Computed properties of V4W5 (C2/m)

The starting structure is a calculated one from the Open Quantum Materials Database.

How was it computed?
r2SCAN: meta-GGA DFT (VASP), gave the structure
PET-OMat-S: machine-learned potential, relaxed for itself

Computing times, on virtual CPUs of a shared AMD EPYC server
Method | k-points | One run
r2SCAN (VASP) | 8×8×8 | not given
r2SCAN (GPAW) | 8×8×8 | 25 min on 8 CPUs
PET-OMat-S | n/a | under 1 s on 1 CPU
One run is the wall time to compute the 9-atom cell from scratch, at fixed geometry with those k-points, plus any analysis of its bands, orbitals and charges, which differs between methods.

The density of states is a broadened average over interpolated bands, and can be 20% or more from the value at the Fermi level itself.

What does the calculation predict?
Method | Formation energy (eV/atom) | Volume per atom (Å³) | Bulk modulus (GPa) | Density of states at E_F (states/eV per atom)
r2SCAN | −0.092 | 14.71 | n/a | 0.73
PET-OMat-S | −0.082 | 14.90 | 241 | n/a

It has no band gap in r2SCAN, and the states at the Fermi level are mainly V d and W d.

What is known of its stability?
At 0 K, PET-OMat-S finds no imaginary vibration in a supercell of 72 atoms.

Where are the atoms?
Monoclinic, C2/m (No. 12), with a = 9.322 Å, b = 4.343 Å, c = 8.021 Å, β = 125.4°
V 4i (0.002, 0, 0.335), 4i (0.667, 0, 0.224)
W 2a (0, 0, 0), 4i (0.333, 0, 0.445), 4i (0.334, 0, 0.112)